Magnetic moments of Sr2HoVO6 (Fm-3m)

The starting structure is that of Ba2HoMoO6 (Fm-3m), with Mo replaced by V, and Ba replaced by Sr.

Method
VASP relaxed the atoms and the lattice in PBE+U, with PBE PAW potentials (O, V_pv, Sr_sv, Ho_3), a 520 eV cutoff, Gaussian smearing of 0.05 eV, U = 3.25 eV on V d and 5×5×5 k-points along the computed cell's own vectors. r2SCAN was run once at that geometry, with no U, from the same starting spins. The spins are collinear and spin–orbit coupling is left out, so no moment has an orbital part. An atom's moment is the part within a sphere round it, so the atoms' moments needn't add up to the cell's.

Computing times, on virtual CPUs of a shared server
Method | k-points | Work | Runs | Total CPU time
PBE+U (VASP) | 5×5×5 | 1 cell of 10 atoms, relaxed | 5 | 2.2 h
r2SCAN (VASP) | 5×5×5 | 1 cell of 10 atoms, fixed geometry | 1 | 3.9 min
A total includes any relaxation, mostly from another method's geometry, and further runs for band edges, spin states, other properties or references, whose cells and meshes can differ.

A machine-learned potential finds that the relaxed structure, once disturbed, distorts and gains about 25 meV per atom or more. The 4f electrons of Ho are frozen in the core, as in Ho³⁺, so no computed moment includes theirs. By Hund's rules the free ion has 10 μB, from spin and orbit together, and a crystal's field can lower that. The PBE+U formation energy is against the pure elements, each relaxed by the same method but with no U on V. It includes the fitted corrections of Wang et al. (2021) that the Materials Project uses: −0.687 eV for each O and −1.700 eV for each V. In a test on known compounds, such values lay typically 0.05 eV per atom from measured enthalpies, and over 0.18 in one case of ten. It doesn't show whether the crystal is stable against other compounds.

Structure
The crystal is cubic (Fm-3m). Its 10-atom cell in fractional coordinates:
a, b, c = 5.79, 5.79, 5.79 Å; α, β, γ = 60°, 60°, 60°
O 0.7679 0.2321 0.2321
O 0.2321 0.7679 0.7679
O 0.2321 0.7679 0.2321
O 0.7679 0.2321 0.7679
O 0.2321 0.2321 0.7679
O 0.7679 0.7679 0.2321
V 0 0 0
Sr 0.25 0.25 0.25
Sr 0.75 0.75 0.75
Ho 0.5 0.5 0.5

Spin moments in μB, without the 4f electrons of Ho, in the same order of atoms:
PBE+U: 0.00 0.00 0.00 0.00 0.00 0.00 0.00 0.00 0.00 0.00
r2SCAN: 0.00 0.00 0.00 0.00 0.00 0.00 0.00 0.00 0.00 0.00

Results
Property | Method and value
Net spin moment of the 10-atom cell, without the 4f electrons of Ho | PBE+U gives 0.00 μB, r2SCAN gives 0.00 μB
Formation energy | PBE+U gives −3.181 eV/atom
Volume | PBE+U gives 13.73 Å³ per atom

In PBE+U the state given has no atom with a moment of 0.1 μB or more, and a gap at the computed k-points. Its spins started with sizes of 3 μB on V. The crystal was first relaxed from a start with parallel spins, and two other patterns of signs were then tried at that geometry. Both ended with much the same moments as the first. An order that wasn't tried may lie lower. The relaxation kept the symmetry of the atoms and their starting spins. Any distortions of under 0.02 Å were then averaged out.